Orthorhombic NiCdGa4Bi4 from first principles

The starting structure is that of AuSn4 (Ccce), with Sn replaced by equal parts of Ga and Bi and Au replaced by equal parts of Ni and Cd in one ordered arrangement.

How was it computed?
Structure relaxed by PBEsol in the program GPAW. Relaxed separately: the machine-learned potential PET-OMat-S.

Computing times, on virtual CPUs of a shared server
Method | k-points | One run
PBEsol (GPAW) | 6×6×5 | 2 min on 6 CPUs
r2SCAN (VASP) | 6×6×5 | not given
PET-OMat-S | n/a | under 1 s on 1 CPU
One run is the wall time to compute the 10-atom cell from scratch, at fixed geometry with those k-points, plus any analysis of its bands, orbitals and charges, which differs between methods.

A machine-learned potential finds that this structure, once disturbed, distorts and gains at least 44 meV per atom. The density of states is a broadened average over interpolated bands, and can be 20% or more from the value at the Fermi level itself. The properties listed below are for a state with no moment on Ni.

Where are the atoms?
The crystal is orthorhombic (C222). Its primitive cell in POSCAR format:
NiCdGa4Bi4
1.0
3.256 -5.8265 0
3.256 5.8265 0
0 0 6.3118
Ni Ga Cd Bi
1 4 1 4
Direct
0.5 0.5 0.5
0.4979 0.2143 0.8168
0.5021 0.7857 0.8168
0.7857 0.5021 0.1832
0.2143 0.4979 0.1832
0 0 0
0.9231 0.6783 0.6607
0.6783 0.9231 0.3393
0.3217 0.0769 0.3393
0.0769 0.3217 0.6607

What does the calculation predict?
Property | Method and value
Formation energy (eV/atom) | PBEsol gives 0.090, PET-OMat-S gives 0.100
Volume per atom (Å³) | PBEsol gives 23.95, PET-OMat-S gives 25.73
Density of states at E_F (states/eV per atom) | PBEsol gives 0.51

It has no band gap in PBEsol.

What is known of its stability?
At 0 K, PET-OMat-S finds a vibration that is very soft or unstable. In PBEsol it is unstable against its elements.